Relaxed structures: Pt6GeSi2

Biaxial strain was applied to Pt6GeSi2 in the (0001) plane. Positive strain is tensile. Indices refer to the conventional cell of the ordered crystal (P-62m). The atoms and the rest of the lattice relaxed, so that the only stress is the imposed one.

Pt6GeSi2 (P-62m), unstable to distortion according to a learned potential, relaxed in PBE (GPAW):
{"group": "P-62m", "cell": {"a": 6.668, "c": 3.566}, "sites": [["Ge", "1b", 0, 0, 0.5], ["Pt", "3f", 0, 0.2892, 0], ["Pt", "3g", 0, 0.6179, 0.5], ["Si", "2c", "1/3", "2/3", 0]]}

Pt6GeSi2 (P-62m), -2% biaxial strain in the (0001) plane, relaxed in PBE (GPAW):
{"group": "P-62m", "cell": {"a": 6.535, "c": 3.689}, "sites": [["Ge", "1b", 0, 0, 0.5], ["Pt", "3f", 0, 0.281, 0], ["Pt", "3g", 0, 0.6103, 0.5], ["Si", "2c", "1/3", "2/3", 0]]}

Pt6GeSi2 (P-62m), -1% biaxial strain in the (0001) plane, relaxed in PBE (GPAW):
{"group": "P-62m", "cell": {"a": 6.601, "c": 3.627}, "sites": [["Ge", "1b", 0, 0, 0.5], ["Pt", "3f", 0, 0.2846, 0], ["Pt", "3g", 0, 0.6137, 0.5], ["Si", "2c", "1/3", "2/3", 0]]}

Pt6GeSi2 (P-62m), +1% biaxial strain in the (0001) plane, relaxed in PBE (GPAW):
{"group": "P-62m", "cell": {"a": 6.735, "c": 3.507}, "sites": [["Ge", "1b", 0, 0, 0.5], ["Pt", "3f", 0, 0.2939, 0], ["Pt", "3g", 0, 0.6221, 0.5], ["Si", "2c", "1/3", "2/3", 0]]}

Pt6GeSi2 (P-62m), +2% biaxial strain in the (0001) plane, relaxed in PBE (GPAW):
{"group": "P-62m", "cell": {"a": 6.802, "c": 3.451}, "sites": [["Ge", "1b", 0, 0, 0.5], ["Pt", "3f", 0, 0.2981, 0], ["Pt", "3g", 0, 0.6258, 0.5], ["Si", "2c", "1/3", "2/3", 0]]}

Pt6GeSi2 (P-62m), +2% biaxial strain in the (0001) plane, other dimensions held, relaxed in PBE (GPAW):
{"group": "P-62m", "cell": {"a": 6.802, "c": 3.566}, "sites": [["Ge", "1b", 0, 0, 0.5], ["Pt", "3f", 0, 0.2988, 0], ["Pt", "3g", 0, 0.6265, 0.5], ["Si", "2c", "1/3", "2/3", 0]]}
